Orthorhombic Gd3Ni3AlGa2 from first principles

Gd3Ni3AlGa2 was derived from GdNiAl (P-62m) by replacing 66.7% of the Al by Ga in an ordered pattern.

How was it computed?
Structure relaxed by PBEsol in the program VASP. Also run on that structure: r2SCAN (VASP). Relaxed separately: the machine-learned potential SevenNet-0.

Computing times, on virtual CPUs of a shared Intel Xeon server
Method | k-points | One run
PBEsol (VASP) | 5×5×8 | 9.2 min on 16 CPUs
r2SCAN (VASP) | 5×5×8 | 39 min on 16 CPUs
SevenNet-0 | n/a | under 1 s on 1 CPU
One run is the wall time to compute the 9-atom cell from scratch, at fixed geometry with those k-points, plus any analysis of its bands, orbitals and charges, which differs between methods.

PBEsol: Without U the 4f levels lie too near the Fermi level. r2SCAN: Without U the 4f levels lie too near the Fermi level. The density of states is a broadened average over interpolated bands, and can be 20% or more from the value at the Fermi level itself. The spins were started parallel, and another order may lie lower. The k-mesh alone can make changes of about 3% in the density of states, so its trend here is hardly resolved.

Where are the atoms?
The crystal is orthorhombic, Amm2 (No. 38), with a = 3.867 Å, b = 11.913 Å, c = 6.850 Å. Its sites are Al 2b (1/2, 0, 0.766); Ga 4e (1/2, 0.1197, 0.118); Ni 2a (0, 0, 0.997), 4e (1/2, 0.3355, 0.002); Gd 2a (0, 0, 0.413), 4d (0, 0.2895, 0.292).

What is known of its stability?
At 0 K, SevenNet-0 finds no imaginary vibration in a supercell of 72 atoms.

What does the calculation predict?
Property | PBEsol | SevenNet-0 | r2SCAN
Formation energy (eV/atom) | −0.629 | −0.631 | n/a
Spin moment per atom (μB) | 2.37 | n/a | 2.46
Volume per atom (Å³) | 17.53 | 18.41 | n/a
Bulk modulus (GPa) | n/a | 94 | n/a
Density of states within 0.4 eV of E_F (states/eV per atom) | 0.72 | n/a | 0.66

It has no band gap in PBEsol.